Relaxed structures: CrVO4

Biaxial strain was applied to CrVO4 in the (010) plane. Positive strain is tensile. The atoms and the rest of the lattice relaxed, so that the only stress is the imposed one.

CrVO4 (Cmcm), spin-polarized, not the ground state, relaxed in PBEsol (VASP):
{"group": "Cmcm", "cell": {"a": 5.533, "b": 8.222, "c": 5.998}, "sites": [["Cr", "4a", 0, 0, 0], ["O", "8f", 0, 0.2326, 0.5299], ["O", "8g", 0.2318, 0.0208, 0.25], ["V", "4c", 0, 0.3557, 0.75]]}

CrVO4 (Cmcm), +0.8% biaxial strain in the (010) plane, spin-polarized, not the ground state, relaxed in PBEsol (VASP):
{"group": "Cmcm", "cell": {"a": 5.577, "b": 8.156, "c": 6.046}, "sites": [["Cr", "4a", 0, 0, 0], ["O", "8f", 0, 0.2341, 0.5314], ["O", "8g", 0.2301, 0.0207, 0.25], ["V", "4c", 0, 0.3581, 0.75]]}

CrVO4 (Cmcm), +1.6% biaxial strain in the (010) plane, spin-polarized, not the ground state, relaxed in PBEsol (VASP):
{"group": "Cmcm", "cell": {"a": 5.622, "b": 8.09, "c": 6.094}, "sites": [["Cr", "4a", 0, 0, 0], ["O", "8f", 0, 0.2358, 0.5329], ["O", "8g", 0.2285, 0.0205, 0.25], ["V", "4c", 0, 0.3605, 0.75]]}

CrVO4 (Cmcm), +2.4% biaxial strain in the (010) plane, spin-polarized, not the ground state, relaxed in PBEsol (VASP):
{"group": "Cmcm", "cell": {"a": 5.666, "b": 8.022, "c": 6.142}, "sites": [["Cr", "4a", 0, 0, 0], ["O", "8f", 0, 0.2375, 0.5343], ["O", "8g", 0.227, 0.0203, 0.25], ["V", "4c", 0, 0.3631, 0.75]]}

CrVO4 (Cmcm), +2.4% biaxial strain in the (010) plane, other dimensions held, spin-polarized, not the ground state, relaxed in PBEsol (VASP):
{"group": "Cmcm", "cell": {"a": 5.666, "b": 8.223, "c": 6.142}, "sites": [["Cr", "4a", 0, 0, 0], ["O", "8f", 0, 0.2326, 0.5368], ["O", "8g", 0.2286, 0.0249, 0.25], ["V", "4c", 0, 0.3577, 0.75]]}
